Relaxed structures: Fe2WMoO8

Biaxial strain was applied to Fe2WMoO8 in the (010) plane. Positive strain is tensile. Indices refer to the conventional cell of the ordered crystal (P2). The atoms and the rest of the lattice relaxed, so that the only stress is the imposed one.

Fe2WMoO8 (P2), -1.6% biaxial strain in the (010) plane, spin-polarized, relaxed in PBE (VASP):
{"group": "P2", "cell": {"a": 4.618, "b": 5.813, "c": 4.9, "beta": 90.25}, "sites": [["Fe", "1a", 0, 0.665, 0], ["Fe", "1b", 0, 0.3404, 0.5], ["Mo", "1d", 0.5, 0.8202, 0.5], ["O", "2e", 0.2398, 0.6256, 0.6525], ["O", "2e", 0.2424, 0.3747, 0.1542], ["O", "2e", 0.276, 0.1097, 0.678], ["O", "2e", 0.2766, 0.8902, 0.1745], ["W", "1c", 0.5, 0.1739, 0]]}

Fe2WMoO8 (P2), -0.8% biaxial strain in the (010) plane, spin-polarized, relaxed in PBE (VASP):
{"group": "P2", "cell": {"a": 4.656, "b": 5.763, "c": 4.939, "beta": 90.25}, "sites": [["Fe", "1a", 0, 0.6645, 0], ["Fe", "1b", 0, 0.3409, 0.5], ["Mo", "1d", 0.5, 0.8203, 0.5], ["O", "2e", 0.2393, 0.6259, 0.6508], ["O", "2e", 0.242, 0.3745, 0.1528], ["O", "2e", 0.278, 0.1113, 0.6787], ["O", "2e", 0.2785, 0.8886, 0.175], ["W", "1c", 0.5, 0.1737, 0]]}

Fe2WMoO8 (P2), +0.8% biaxial strain in the (010) plane, spin-polarized, relaxed in PBE (VASP):
{"group": "P2", "cell": {"a": 4.731, "b": 5.671, "c": 5.019, "beta": 90.25}, "sites": [["Fe", "1a", 0, 0.664, 0], ["Fe", "1b", 0, 0.3415, 0.5], ["Mo", "1d", 0.5, 0.8208, 0.5], ["O", "2e", 0.2385, 0.6265, 0.6469], ["O", "2e", 0.2415, 0.3741, 0.1496], ["O", "2e", 0.2821, 0.1143, 0.6803], ["O", "2e", 0.2823, 0.8854, 0.1757], ["W", "1c", 0.5, 0.173, 0]]}

Fe2WMoO8 (P2), +1.6% biaxial strain in the (010) plane, spin-polarized, relaxed in PBE (VASP):
{"group": "P2", "cell": {"a": 4.769, "b": 5.628, "c": 5.059, "beta": 90.25}, "sites": [["Fe", "1a", 0, 0.6641, 0], ["Fe", "1b", 0, 0.3416, 0.5], ["Mo", "1d", 0.5, 0.8212, 0.5], ["O", "2e", 0.2384, 0.6266, 0.6445], ["O", "2e", 0.2412, 0.374, 0.1477], ["O", "2e", 0.2841, 0.1157, 0.6812], ["O", "2e", 0.2843, 0.8839, 0.1762], ["W", "1c", 0.5, 0.1727, 0]]}

Fe2WMoO8 (P2), +1.6% biaxial strain in the (010) plane, other dimensions held, spin-polarized, relaxed in PBE (VASP):
{"group": "P2", "cell": {"a": 4.769, "b": 5.716, "c": 5.059, "beta": 90.25}, "sites": [["Fe", "1a", 0, 0.6638, 0], ["Fe", "1b", 0, 0.3421, 0.5], ["Mo", "1d", 0.5, 0.8213, 0.5], ["O", "2e", 0.2394, 0.6284, 0.6443], ["O", "2e", 0.242, 0.3721, 0.1474], ["O", "2e", 0.2845, 0.115, 0.6816], ["O", "2e", 0.2849, 0.8846, 0.1767], ["W", "1c", 0.5, 0.1727, 0]]}
